Crystal record: CdCr2SnO6 (R3)

The starting structure is a calculated one from the Alexandria database (agm004948377).

How was it computed?
Our DFT code relaxed the cell in PBEsol, with our DFT code's soft PAW datasets, plane waves to 420 eV, Gaussian smearing of 0.1 eV. A copy was also relaxed with the hybrid HSE06 (our DFT code).

Computing times, on virtual CPUs of a shared AMD EPYC server
Method | k-points | One run
PBEsol (our DFT code) | 8×8×8 | 1.8 min on 1 CPU
r2SCAN (our DFT code) | 8×8×8 | 2 min on 1 CPU
mTASK (VASP) | 8×8×8 | not given
DD-RSH-CAM (our DFT code) | 5×5×5 | 2.1 min on 4 CPUs
HSE06 (our DFT code) | 8×8×8 | 3 min on 16 CPUs
HSE06 (VASP) | 5×5×5 | not given
PBEsol+DMFT (w2dynamics) | 8×8×8 | not given
One run is the wall time to compute the 10-atom cell from scratch, at fixed geometry with those k-points, plus any analysis of its bands, orbitals and charges, which differs between methods. One run of DD-RSH-CAM (our DFT code) leaves out the run for its permittivity. DMFT's k-points and times are for primitive cells, which can have fewer atoms, and one run covers its bands and all the iterations of its loop.

Bulk CdCr2SnO6 was computed with parallel spins. At its relaxed geometry under PBEsol, the lower of two antiparallel starts ends within 15 meV per magnetic atom, so the true order is left open.

Where are the atoms?
The crystal is trigonal (R3). Its primitive cell in JSON:
{"lattice_angstrom": [[2.6232, 1.5145, 4.5733], [-2.6232, 1.5145, 4.5733], [0.0, -3.029, 4.5733]], "species": ["O", "O", "O", "O", "O", "O", "Cr", "Cr", "Cd", "Sn"], "fractional": [[0.5441, 0.8983, 0.1608], [0.8983, 0.1608, 0.5441], [0.1608, 0.5441, 0.8983], [0.4303, 0.0607, 0.6287], [0.0607, 0.6287, 0.4303], [0.6287, 0.4303, 0.0607], [0.7773, 0.7773, 0.7773], [0.2741, 0.2741, 0.2741], [0.0019, 0.0019, 0.0019], [0.4833, 0.4833, 0.4833]]}

What does the calculation predict?
Band gap (eV): PBEsol gives 0.66, HSE06 gives 3.58
Formation energy (eV/atom): PBEsol gives −1.670, HSE06 gives −1.848
Spin moment per atom (μB): PBEsol gives 0.60, HSE06 gives 0.60
Volume per atom (Å³): PBEsol gives 10.90, HSE06 gives 10.98

In PBEsol the valence edge is mainly Cr d and O p; the conduction edge is mainly O p, O s and Sn s. Dynamical mean-field theory (PBEsol+DMFT in w2dynamics; U = 5.7 eV and J = 0.7 eV on Cr d; a static U of 8 eV on O p) describes the paramagnet at 600 K. Such results depend on U and J, and a gap is typically 0.6 eV off. The paramagnet is an insulator, whose states are 80% Cr d just below the gap and 69% just above. It has a gap of about 2.5 eV and unscreened d moments of up to 2.9 μB.

What is known of its stability?
At 0 K, PBEsol finds no imaginary vibration at the zone centre.